Relaxed structures: CuInO2

In CuInO2 at 4 GPa, every Cu atom was replaced by Li, Na or Ag. Each began in the structure of CuInO2, and the atoms and the lattice relaxed at 4 GPa within its symmetry.

CuInO2 (P3m1), at 4 GPa, relaxed in PBE (VASP):
{"group": "P3m1", "cell": {"a": 3.452, "c": 5.351}, "sites": [["Cu", "1a", 0, 0, 0.4639], ["In", "1c", "2/3", "1/3", 0.0143], ["O", "1a", 0, 0, 0.8719], ["O", "1c", "2/3", "1/3", 0.4106]]}

LiInO2 (P-6m2), at 4 GPa, relaxed in PBE (VASP):
{"group": "P-6m2", "cell": {"a": 3.682, "c": 4.198}, "sites": [["In", "1f", "2/3", "1/3", 0.5], ["Li", "1a", 0, 0, 0], ["O", "1b", 0, 0, 0.5], ["O", "1e", "2/3", "1/3", 0]]}

NaInO2 (P3m1), at 4 GPa, relaxed in PBE (VASP):
{"group": "P3m1", "cell": {"a": 3.492, "c": 5.91}, "sites": [["In", "1c", "2/3", "1/3", 0.0224], ["Na", "1a", 0, 0, 0.4966], ["O", "1a", 0, 0, 0.8868], ["O", "1c", "2/3", "1/3", 0.3548]]}

AgInO2 (P3m1), at 4 GPa, relaxed in PBE (VASP):
{"group": "P3m1", "cell": {"a": 3.489, "c": 6.133}, "sites": [["Ag", "1a", 0, 0, 0.5091], ["In", "1c", "2/3", "1/3", 0.0141], ["O", "1a", 0, 0, 0.8947], ["O", "1c", "2/3", "1/3", 0.3427]]}
